Relaxed structures: HfW2O8

Biaxial strain was applied to HfW2O8 in the (0001) plane. Positive strain is tensile. Indices refer to the conventional cell of the ordered crystal (P-3m1). The atoms and the rest of the lattice relaxed, so that the only stress is the imposed one.

HfW2O8 (P-3m1), relaxed in r2SCAN+D3(BJ)-ATM+SOC (our DFT code):
{"group": "P-3m1", "cell": {"a": 5.863, "c": 5.944}, "sites": [["Hf", "1a", 0, 0, 0], ["O", "2d", "1/3", "2/3", 0.5854], ["O", "6i", 0.1666, 0.3331, 0.1974], ["W", "2d", "1/3", "2/3", 0.2959]]}

HfW2O8 (P-3m1), relaxed in optB88-vdW (CP2K):
{"group": "P-3m1", "cell": {"a": 5.882, "c": 5.901}, "sites": [["Hf", "1a", 0, 0, 0], ["O", "2d", "1/3", "2/3", 0.59], ["O", "6i", 0.166, 0.332, 0.1979], ["W", "2d", "1/3", "2/3", 0.2969]]}

HfW2O8 (P-3m1), -1.6% biaxial strain in the (0001) plane, relaxed in HSE06+D3 (VASP):
{"group": "P-3m1", "cell": {"a": 5.75, "c": 6.367}, "sites": [["Hf", "1a", 0, 0, 0], ["O", "2d", "1/3", "2/3", 0.5589], ["O", "6i", 0.1653, 0.3306, 0.1894], ["W", "2d", "1/3", "2/3", 0.2883]]}

HfW2O8 (P-3m1), -1.6% biaxial strain in the (0001) plane, relaxed in rVV10 (our DFT code):
{"group": "P-3m1", "cell": {"a": 5.863, "c": 6.043}, "sites": [["Hf", "1a", 0, 0, 0], ["O", "2d", "1/3", "2/3", 0.5912], ["O", "6i", 0.1654, 0.3308, 0.201], ["W", "2d", "1/3", "2/3", 0.3019]]}

HfW2O8 (P-3m1), -1.6% biaxial strain in the (0001) plane, relaxed in r2SCAN+D3(BJ) (our DFT code):
{"group": "P-3m1", "cell": {"a": 5.778, "c": 6.12}, "sites": [["Hf", "1a", 0, 0, 0], ["O", "2d", "1/3", "2/3", 0.5793], ["O", "6i", 0.1655, 0.331, 0.1973], ["W", "2d", "1/3", "2/3", 0.2975]]}

HfW2O8 (P-3m1), -1.6% biaxial strain in the (0001) plane, relaxed in r2SCAN+D3(BJ)-ATM+SOC (our DFT code):
{"group": "P-3m1", "cell": {"a": 5.769, "c": 6.169}, "sites": [["Hf", "1a", 0, 0, 0], ["O", "2d", "1/3", "2/3", 0.5756], ["O", "6i", 0.1655, 0.331, 0.1961], ["W", "2d", "1/3", "2/3", 0.2961]]}

HfW2O8 (P-3m1), -0.8% biaxial strain in the (0001) plane, relaxed in HSE06+D3 (VASP):
{"group": "P-3m1", "cell": {"a": 5.797, "c": 6.283}, "sites": [["Hf", "1a", 0, 0, 0], ["O", "2d", "1/3", "2/3", 0.561], ["O", "6i", 0.1658, 0.3317, 0.1891], ["W", "2d", "1/3", "2/3", 0.287]]}

HfW2O8 (P-3m1), -0.8% biaxial strain in the (0001) plane, relaxed in rVV10 (our DFT code) (doubtful: it relaxed to a cell whose proportions differ from the given one's by over 8%):
{"group": "P-3m1", "cell": {"a": 5.91, "c": 5.905}, "sites": [["Hf", "1a", 0, 0, 0], ["O", "2d", "1/3", "2/3", 0.5986], ["O", "6i", 0.1659, 0.3318, 0.2026], ["W", "2d", "1/3", "2/3", 0.3028]]}

HfW2O8 (P-3m1), -0.8% biaxial strain in the (0001) plane, relaxed in r2SCAN+D3(BJ) (our DFT code):
{"group": "P-3m1", "cell": {"a": 5.825, "c": 6.005}, "sites": [["Hf", "1a", 0, 0, 0], ["O", "2d", "1/3", "2/3", 0.5844], ["O", "6i", 0.166, 0.3321, 0.198], ["W", "2d", "1/3", "2/3", 0.2975]]}

HfW2O8 (P-3m1), -0.8% biaxial strain in the (0001) plane, relaxed in r2SCAN+D3(BJ)-ATM+SOC (our DFT code):
{"group": "P-3m1", "cell": {"a": 5.816, "c": 6.062}, "sites": [["Hf", "1a", 0, 0, 0], ["O", "2d", "1/3", "2/3", 0.5799], ["O", "6i", 0.166, 0.3321, 0.1965], ["W", "2d", "1/3", "2/3", 0.2958]]}

HfW2O8 (P-3m1), +0.8% biaxial strain in the (0001) plane, relaxed in HSE06+D3 (VASP):
{"group": "P-3m1", "cell": {"a": 5.89, "c": 6.096}, "sites": [["Hf", "1a", 0, 0, 0], ["O", "2d", "1/3", "2/3", 0.567], ["O", "6i", 0.1669, 0.3338, 0.189], ["W", "2d", "1/3", "2/3", 0.2851]]}

HfW2O8 (P-3m1), +0.8% biaxial strain in the (0001) plane, relaxed in rVV10 (our DFT code) (doubtful: it relaxed to a cell whose proportions differ from the given one's by over 8%):
{"group": "P-3m1", "cell": {"a": 6.006, "c": 5.543}, "sites": [["Hf", "1a", 0, 0, 0], ["O", "2d", "1/3", "2/3", 0.6233], ["O", "6i", 0.1668, 0.3335, 0.2092], ["W", "2d", "1/3", "2/3", 0.3086]]}

HfW2O8 (P-3m1), +0.8% biaxial strain in the (0001) plane, relaxed in r2SCAN+D3(BJ) (our DFT code):
{"group": "P-3m1", "cell": {"a": 5.919, "c": 5.719}, "sites": [["Hf", "1a", 0, 0, 0], ["O", "2d", "1/3", "2/3", 0.6005], ["O", "6i", 0.167, 0.334, 0.2015], ["W", "2d", "1/3", "2/3", 0.2998]]}

HfW2O8 (P-3m1), +0.8% biaxial strain in the (0001) plane, relaxed in r2SCAN+D3(BJ)-ATM+SOC (our DFT code):
{"group": "P-3m1", "cell": {"a": 5.91, "c": 5.805}, "sites": [["Hf", "1a", 0, 0, 0], ["O", "2d", "1/3", "2/3", 0.5931], ["O", "6i", 0.1671, 0.3341, 0.199], ["W", "2d", "1/3", "2/3", 0.2969]]}

HfW2O8 (P-3m1), +1.6% biaxial strain in the (0001) plane, relaxed in HSE06+D3 (VASP) (doubtful: two programs disagree under rVV10):
{"group": "P-3m1", "cell": {"a": 5.937, "c": 5.99}, "sites": [["Hf", "1a", 0, 0, 0], ["O", "2d", "1/3", "2/3", 0.5713], ["O", "6i", 0.1675, 0.3349, 0.1893], ["W", "2d", "1/3", "2/3", 0.2846]]}

HfW2O8 (P-3m1), +1.6% biaxial strain in the (0001) plane, relaxed in rVV10 (our DFT code) (doubtful: it relaxed to a cell whose proportions differ from the given one's by over 8%):
{"group": "P-3m1", "cell": {"a": 6.053, "c": 5.293}, "sites": [["Hf", "1a", 0, 0, 0], ["O", "2d", "1/3", "2/3", 0.6442], ["O", "6i", 0.1671, 0.3342, 0.2156], ["W", "2d", "1/3", "2/3", 0.3148]]}

HfW2O8 (P-3m1), +1.6% biaxial strain in the (0001) plane, relaxed in r2SCAN+D3(BJ) (our DFT code) (doubtful: it relaxed to a cell whose proportions differ from the given one's by over 8%):
{"group": "P-3m1", "cell": {"a": 5.966, "c": 5.521}, "sites": [["Hf", "1a", 0, 0, 0], ["O", "2d", "1/3", "2/3", 0.6147], ["O", "6i", 0.1675, 0.3349, 0.2054], ["W", "2d", "1/3", "2/3", 0.3034]]}

HfW2O8 (P-3m1), +1.6% biaxial strain in the (0001) plane, relaxed in r2SCAN+D3(BJ)-ATM+SOC (our DFT code):
{"group": "P-3m1", "cell": {"a": 5.957, "c": 5.637}, "sites": [["Hf", "1a", 0, 0, 0], ["O", "2d", "1/3", "2/3", 0.604], ["O", "6i", 0.1676, 0.3351, 0.2016], ["W", "2d", "1/3", "2/3", 0.2991]]}

HfW2O8 (P-3m1), +1.6% biaxial strain in the (0001) plane, relaxed in optB88-vdW (CP2K) (doubtful: it relaxed to a cell whose proportions differ from the given one's by over 8%):
{"group": "P-3m1", "cell": {"a": 5.976, "c": 5.366}, "sites": [["Hf", "1a", 0, 0, 0], ["O", "2d", "1/3", "2/3", 0.6322], ["O", "6i", 0.1666, 0.3332, 0.2114], ["W", "2d", "1/3", "2/3", 0.3102]]}

HfW2O8 (P-3m1), +1.6% biaxial strain in the (0001) plane, other dimensions held, relaxed in HSE06+D3 (VASP):
{"group": "P-3m1", "cell": {"a": 5.937, "c": 6.191}, "sites": [["Hf", "1a", 0, 0, 0], ["O", "2d", "1/3", "2/3", 0.5548], ["O", "6i", 0.1676, 0.3352, 0.1837], ["W", "2d", "1/3", "2/3", 0.2775]]}

HfW2O8 (P-3m1), +1.6% biaxial strain in the (0001) plane, other dimensions held, relaxed in rVV10 (our DFT code) (doubtful: it relaxed to a cell whose proportions differ from the given one's by over 8%):
{"group": "P-3m1", "cell": {"a": 6.053, "c": 5.746}, "sites": [["Hf", "1a", 0, 0, 0], ["O", "2d", "1/3", "2/3", 0.5995], ["O", "6i", 0.1677, 0.3354, 0.1993], ["W", "2d", "1/3", "2/3", 0.2961]]}

HfW2O8 (P-3m1), +1.6% biaxial strain in the (0001) plane, other dimensions held, relaxed in r2SCAN+D3(BJ) (our DFT code):
{"group": "P-3m1", "cell": {"a": 5.966, "c": 5.869}, "sites": [["Hf", "1a", 0, 0, 0], ["O", "2d", "1/3", "2/3", 0.5825], ["O", "6i", 0.1678, 0.3357, 0.1939], ["W", "2d", "1/3", "2/3", 0.2897]]}

HfW2O8 (P-3m1), +1.6% biaxial strain in the (0001) plane, other dimensions held, relaxed in r2SCAN+D3(BJ)-ATM+SOC (our DFT code):
{"group": "P-3m1", "cell": {"a": 5.957, "c": 5.942}, "sites": [["Hf", "1a", 0, 0, 0], ["O", "2d", "1/3", "2/3", 0.5765], ["O", "6i", 0.1679, 0.3357, 0.1919], ["W", "2d", "1/3", "2/3", 0.2874]]}
